Relaxed structures: In3Al3PAs5

A uniaxial stress strained In3Al3PAs5 along [001]. Positive strain is tensile. Indices refer to the conventional cell of the ordered crystal (Cm). The atoms and the rest of the lattice relaxed, so that the only stress is the imposed one.

In3Al3PAs5 (Cm), -1.5% uniaxial strain along [001], relaxed in PBEsol (VASP):
{"group": "Cm", "cell": {"a": 18.115, "b": 4.14, "c": 8.135, "beta": 102.98}, "sites": [["Al", "2a", 0.088, 0.5, 0.0428], ["Al", "2a", 0.2488, 0, 0.8721], ["Al", "2a", 0.2504, 0, 0.3778], ["As", "2a", 0.0099, 0, 0], ["As", "2a", 0.1725, 0.5, 0.3272], ["As", "2a", 0.1727, 0.5, 0.8461], ["As", "2a", 0.3267, 0, 0.1608], ["As", "2a", 0.4978, 0.5, 0.5029], ["In", "2a", 0.0857, 0.5, 0.5445], ["In", "2a", 0.4086, 0.5, 0.711], ["In", "2a", 0.4159, 0.5, 0.2005], ["P", "2a", 0.323, 0, 0.6642]]}

In3Al3PAs5 (Cm), -3% uniaxial strain along [001], relaxed in PBEsol (VASP):
{"group": "Cm", "cell": {"a": 18.232, "b": 4.142, "c": 8.011, "beta": 102.7}, "sites": [["Al", "2a", 0.2499, 0.5, 0.6222], ["Al", "2a", 0.2517, 0.5, 0.1281], ["Al", "2a", 0.4123, 0, 0.9572], ["As", "2a", 0.002, 0, 0.4969], ["As", "2a", 0.1728, 0.5, 0.839], ["As", "2a", 0.327, 0, 0.1537], ["As", "2a", 0.327, 0, 0.6725], ["As", "2a", 0.4895, 0.5, 0.0001], ["In", "2a", 0.0845, 0, 0.8004], ["In", "2a", 0.0918, 0, 0.2888], ["In", "2a", 0.4149, 0, 0.4559], ["P", "2a", 0.1765, 0.5, 0.3352]]}

In3Al3PAs5 (Cm), -4.5% uniaxial strain along [001], relaxed in PBEsol (VASP):
{"group": "Cm", "cell": {"a": 18.344, "b": 4.144, "c": 7.887, "beta": 102.42}, "sites": [["Al", "2a", 0.0875, 0.5, 0.0429], ["Al", "2a", 0.2478, 0, 0.8717], ["Al", "2a", 0.2498, 0, 0.3778], ["As", "2a", 0.0111, 0, 0.9999], ["As", "2a", 0.1733, 0.5, 0.8463], ["As", "2a", 0.1734, 0.5, 0.328], ["As", "2a", 0.3276, 0, 0.1611], ["As", "2a", 0.4982, 0.5, 0.5032], ["In", "2a", 0.0843, 0.5, 0.5436], ["In", "2a", 0.4078, 0.5, 0.7116], ["In", "2a", 0.415, 0.5, 0.1985], ["P", "2a", 0.324, 0, 0.6654]]}

In3Al3PAs5 (Cm), -4.5% uniaxial strain along [001], other dimensions held, relaxed in PBEsol (VASP):
{"group": "Cm", "cell": {"a": 17.953, "b": 4.138, "c": 7.887, "beta": 102.69}, "sites": [["Al", "2a", 0.2502, 0.5, 0.6221], ["Al", "2a", 0.2524, 0.5, 0.1284], ["Al", "2a", 0.4125, 0, 0.9569], ["As", "2a", 0.0019, 0, 0.4968], ["As", "2a", 0.1725, 0.5, 0.839], ["As", "2a", 0.3263, 0, 0.672], ["As", "2a", 0.3264, 0, 0.1532], ["As", "2a", 0.4885, 0.5, 0.0003], ["In", "2a", 0.085, 0, 0.802], ["In", "2a", 0.0926, 0, 0.2883], ["In", "2a", 0.4155, 0, 0.4562], ["P", "2a", 0.1762, 0.5, 0.3347]]}
